Relaxed structures: Cd2MnS3

In Cd2MnS3, every S atom was replaced by O, Se or Te. Each began in the structure of Cd2MnS3, and the atoms and the lattice relaxed within its symmetry.

Cd2MnS3 (P63mc), spin-polarized, not the ground state, relaxed in r2SCAN (our DFT code):
{"group": "P6_3mc", "cell": {"a": 4.106, "c": 19.973}, "sites": [["Cd", "2b", "1/3", "2/3", 0.0033], ["Cd", "2b", "1/3", "2/3", 0.3315], ["Mn", "2b", "1/3", "2/3", 0.6657], ["S", "2b", "1/3", "2/3", 0.1309], ["S", "2b", "1/3", "2/3", 0.4588], ["S", "2b", "1/3", "2/3", 0.7868]]}

Cd2MnS3 (P63mc), spin-polarized, not the ground state, relaxed in SOGGA (VASP):
{"group": "P6_3mc", "cell": {"a": 4.055, "c": 19.659}, "sites": [["Cd", "2b", "1/3", "2/3", 0.0043], ["Cd", "2b", "1/3", "2/3", 0.3311], ["Mn", "2b", "1/3", "2/3", 0.665], ["S", "2b", "1/3", "2/3", 0.1323], ["S", "2b", "1/3", "2/3", 0.4589], ["S", "2b", "1/3", "2/3", 0.7853]]}

Cd2MnS3 (P63mc), spin-polarized, not the ground state, relaxed in HISS (our DFT code):
{"group": "P6_3mc", "cell": {"a": 4.109, "c": 19.943}, "sites": [["Cd", "2b", "1/3", "2/3", 0.0022], ["Cd", "2b", "1/3", "2/3", 0.3318], ["Mn", "2b", "1/3", "2/3", 0.6659], ["S", "2b", "1/3", "2/3", 0.1295], ["S", "2b", "1/3", "2/3", 0.459], ["S", "2b", "1/3", "2/3", 0.7886]]}

Cd2MnO3 (P63mc), spin-polarized, not the ground state, relaxed in PBEsol (our DFT code):
{"group": "P6_3mc", "cell": {"a": 3.487, "c": 16.961}, "sites": [["Cd", "2b", "1/3", "2/3", 0.0053], ["Cd", "2b", "1/3", "2/3", 0.3303], ["Mn", "2b", "1/3", "2/3", 0.6641], ["O", "2b", "1/3", "2/3", 0.1391], ["O", "2b", "1/3", "2/3", 0.4587], ["O", "2b", "1/3", "2/3", 0.7795]]}

Cd2MnO3 (P63mc), spin-polarized, not the ground state, relaxed in SOGGA (VASP):
{"group": "P6_3mc", "cell": {"a": 3.491, "c": 16.969}, "sites": [["Cd", "2b", "1/3", "2/3", 0.0058], ["Cd", "2b", "1/3", "2/3", 0.3301], ["Mn", "2b", "1/3", "2/3", 0.6638], ["O", "2b", "1/3", "2/3", 0.1396], ["O", "2b", "1/3", "2/3", 0.4587], ["O", "2b", "1/3", "2/3", 0.779]]}

Cd2MnO3 (P63mc), spin-polarized, not the ground state, relaxed in HSE06 (our DFT code):
{"group": "P6_3mc", "cell": {"a": 3.55, "c": 16.893}, "sites": [["Cd", "2b", "1/3", "2/3", 0.0032], ["Cd", "2b", "1/3", "2/3", 0.3291], ["Mn", "2b", "1/3", "2/3", 0.665], ["O", "2b", "1/3", "2/3", 0.1344], ["O", "2b", "1/3", "2/3", 0.4596], ["O", "2b", "1/3", "2/3", 0.7857]]}

Cd2MnO3 (P63mc), spin-polarized, not the ground state, relaxed in HISS (our DFT code):
{"group": "P6_3mc", "cell": {"a": 3.539, "c": 16.777}, "sites": [["Cd", "2b", "1/3", "2/3", 0.0025], ["Cd", "2b", "1/3", "2/3", 0.3291], ["Mn", "2b", "1/3", "2/3", 0.6651], ["O", "2b", "1/3", "2/3", 0.1336], ["O", "2b", "1/3", "2/3", 0.4598], ["O", "2b", "1/3", "2/3", 0.7869]]}

Cd2MnSe3 (P63mc), spin-polarized, not the ground state, relaxed in PBEsol (our DFT code):
{"group": "P6_3mc", "cell": {"a": 4.246, "c": 20.638}, "sites": [["Cd", "2b", "1/3", "2/3", 0.0039], ["Cd", "2b", "1/3", "2/3", 0.3316], ["Mn", "2b", "1/3", "2/3", 0.6649], ["Se", "2b", "1/3", "2/3", 0.1316], ["Se", "2b", "1/3", "2/3", 0.459], ["Se", "2b", "1/3", "2/3", 0.7859]]}

Cd2MnSe3 (P63mc), spin-polarized, not the ground state, relaxed in SOGGA (VASP):
{"group": "P6_3mc", "cell": {"a": 4.242, "c": 20.573}, "sites": [["Cd", "2b", "1/3", "2/3", 0.004], ["Cd", "2b", "1/3", "2/3", 0.3315], ["Mn", "2b", "1/3", "2/3", 0.6647], ["Se", "2b", "1/3", "2/3", 0.1319], ["Se", "2b", "1/3", "2/3", 0.4591], ["Se", "2b", "1/3", "2/3", 0.7858]]}

Cd2MnSe3 (P63mc), spin-polarized, not the ground state, relaxed in HSE06 (our DFT code):
{"group": "P6_3mc", "cell": {"a": 4.308, "c": 20.964}, "sites": [["Cd", "2b", "1/3", "2/3", 0.0025], ["Cd", "2b", "1/3", "2/3", 0.332], ["Mn", "2b", "1/3", "2/3", 0.6657], ["Se", "2b", "1/3", "2/3", 0.1296], ["Se", "2b", "1/3", "2/3", 0.459], ["Se", "2b", "1/3", "2/3", 0.7883]]}

Cd2MnSe3 (P63mc), spin-polarized, not the ground state, relaxed in HISS (our DFT code):
{"group": "P6_3mc", "cell": {"a": 4.291, "c": 20.892}, "sites": [["Cd", "2b", "1/3", "2/3", 0.0021], ["Cd", "2b", "1/3", "2/3", 0.3323], ["Mn", "2b", "1/3", "2/3", 0.6658], ["Se", "2b", "1/3", "2/3", 0.1289], ["Se", "2b", "1/3", "2/3", 0.459], ["Se", "2b", "1/3", "2/3", 0.789]]}

Cd2MnTe3 (P63mc), spin-polarized, not the ground state, relaxed in PBEsol (our DFT code):
{"group": "P6_3mc", "cell": {"a": 4.535, "c": 22.127}, "sites": [["Cd", "2b", "1/3", "2/3", 0.0036], ["Cd", "2b", "1/3", "2/3", 0.3322], ["Mn", "2b", "1/3", "2/3", 0.665], ["Te", "2b", "1/3", "2/3", 0.1306], ["Te", "2b", "1/3", "2/3", 0.459], ["Te", "2b", "1/3", "2/3", 0.7866]]}

Cd2MnTe3 (P63mc), spin-polarized, not the ground state, relaxed in SOGGA (VASP):
{"group": "P6_3mc", "cell": {"a": 4.525, "c": 22.041}, "sites": [["Cd", "2b", "1/3", "2/3", 0.0037], ["Cd", "2b", "1/3", "2/3", 0.3321], ["Mn", "2b", "1/3", "2/3", 0.6648], ["Te", "2b", "1/3", "2/3", 0.1309], ["Te", "2b", "1/3", "2/3", 0.4591], ["Te", "2b", "1/3", "2/3", 0.7865]]}

Cd2MnTe3 (P63mc), spin-polarized, not the ground state, relaxed in HSE06 (our DFT code):
{"group": "P6_3mc", "cell": {"a": 4.606, "c": 22.542}, "sites": [["Cd", "2b", "1/3", "2/3", 0.0021], ["Cd", "2b", "1/3", "2/3", 0.3327], ["Mn", "2b", "1/3", "2/3", 0.666], ["Te", "2b", "1/3", "2/3", 0.1284], ["Te", "2b", "1/3", "2/3", 0.4588], ["Te", "2b", "1/3", "2/3", 0.789]]}

Cd2MnTe3 (P63mc), spin-polarized, not the ground state, relaxed in HISS (our DFT code):
{"group": "P6_3mc", "cell": {"a": 4.59, "c": 22.484}, "sites": [["Cd", "2b", "1/3", "2/3", 0.0017], ["Cd", "2b", "1/3", "2/3", 0.333], ["Mn", "2b", "1/3", "2/3", 0.6662], ["Te", "2b", "1/3", "2/3", 0.1276], ["Te", "2b", "1/3", "2/3", 0.4588], ["Te", "2b", "1/3", "2/3", 0.7897]]}

Cd2MnSe3 (P63mc), held on the lattice of Cd2MnS3, spin-polarized, relaxed in r2SCAN (our DFT code):
{"group": "P6_3mc", "cell": {"a": 4.107, "c": 19.971}, "sites": [["Cd", "2b", "1/3", "2/3", 0.0043], ["Cd", "2b", "1/3", "2/3", 0.3319], ["Mn", "2b", "1/3", "2/3", 0.6641], ["Se", "2b", "1/3", "2/3", 0.1317], ["Se", "2b", "1/3", "2/3", 0.4589], ["Se", "2b", "1/3", "2/3", 0.786]]}

Cd2MnSe3 (P63mc), held on the lattice of Cd2MnS3, spin-polarized, relaxed in PBEsol (our DFT code):
{"group": "P6_3mc", "cell": {"a": 4.059, "c": 19.724}, "sites": [["Cd", "2b", "1/3", "2/3", 0.006], ["Cd", "2b", "1/3", "2/3", 0.3317], ["Mn", "2b", "1/3", "2/3", 0.6622], ["Se", "2b", "1/3", "2/3", 0.1341], ["Se", "2b", "1/3", "2/3", 0.4592], ["Se", "2b", "1/3", "2/3", 0.7837]]}

Cd2MnSe3 (P63mc), held on the lattice of Cd2MnS3, spin-polarized, relaxed in SOGGA (VASP):
{"group": "P6_3mc", "cell": {"a": 4.055, "c": 19.658}, "sites": [["Cd", "2b", "1/3", "2/3", 0.0066], ["Cd", "2b", "1/3", "2/3", 0.3315], ["Mn", "2b", "1/3", "2/3", 0.6613], ["Se", "2b", "1/3", "2/3", 0.1351], ["Se", "2b", "1/3", "2/3", 0.4594], ["Se", "2b", "1/3", "2/3", 0.7831]]}

Cd2MnSe3 (P63mc), held on the lattice of Cd2MnS3, spin-polarized, relaxed in HSE06 (our DFT code):
{"group": "P6_3mc", "cell": {"a": 4.124, "c": 20.013}, "sites": [["Cd", "2b", "1/3", "2/3", 0.0035], ["Cd", "2b", "1/3", "2/3", 0.3319], ["Mn", "2b", "1/3", "2/3", 0.6644], ["Se", "2b", "1/3", "2/3", 0.1309], ["Se", "2b", "1/3", "2/3", 0.4591], ["Se", "2b", "1/3", "2/3", 0.7872]]}

Cd2MnSe3 (P63mc), held on the lattice of Cd2MnS3, spin-polarized, relaxed in HISS (our DFT code):
{"group": "P6_3mc", "cell": {"a": 4.109, "c": 19.942}, "sites": [["Cd", "2b", "1/3", "2/3", 0.003], ["Cd", "2b", "1/3", "2/3", 0.3321], ["Mn", "2b", "1/3", "2/3", 0.6647], ["Se", "2b", "1/3", "2/3", 0.1301], ["Se", "2b", "1/3", "2/3", 0.459], ["Se", "2b", "1/3", "2/3", 0.788]]}
